Tetragonal In5N3As2 from first principles

This crystal was modelled from Ga5P3As2 (I-4m2; itself made from GaP by substitution) by replacing Ga by In, then replacing P by N.

How was it computed?
The geometry is from PBE (VASP, 520 eV cutoff) under symmetry constraints. Values from the machine-learned potential PET-OMat-S and SCAN (VASP) follow a separate relaxation.

Computing times, on virtual CPUs of a shared server
Method | k-points | One run
PBE (VASP) | 8×8×8 | 2.4 min on 4 CPUs
SCAN (VASP) | 8×8×8 | 2.4 min on 16 CPUs
HSE03 (VASP) | 4×4×4 | 14 min on 16 CPUs
PET-OMat-S | n/a | under 1 s on 1 CPU
One run is the wall time to compute the 10-atom cell from scratch, at fixed geometry with those k-points, plus any analysis of its bands, orbitals and charges, which differs between methods.

The hardness isn't simulated, but is estimated as 0.151 times the shear modulus, by Teter's empirical rule. In tests on known covalent crystals, that was typically within 20% of the measured hardness, and at times 50% off. It leaves out the hardening of real samples by alloying, dopants and other defects.

Where are the atoms?
The crystal is tetragonal (I-4m2). Its primitive cell in POSCAR format:
In5N3As2
1.0
0 -3.8869 0
-3.8869 0 0
1.9434 -1.9434 -13.738
N In As
3 5 2
Direct
0.0401 0.4599 0.9197
0.4599 0.0401 0.0803
0.25 0.25 0.5
0.7078 0.2922 0.5843
0.082 0.918 0.8359
0.5 0.5 0
0.918 0.082 0.1641
0.2922 0.7078 0.4157
0.855 0.645 0.2899
0.645 0.855 0.7101

What does the calculation predict?
Formation energy (eV/atom): PBE gives 0.141, PET-OMat-S gives 0.090, SCAN gives 0.008
Volume per atom (Å³): PBE gives 20.75, PET-OMat-S gives 20.79, SCAN gives 19.95
Bulk modulus (GPa): PET-OMat-S gives 79
Vickers hardness estimate (GPa): PET-OMat-S gives 4.2

It has no band gap in PBE.

What is known of its stability?
At 0 K, local-orbital PBEsol in the program SIESTA finds no imaginary vibration at the zone centre. In PBE it is unstable against its elements.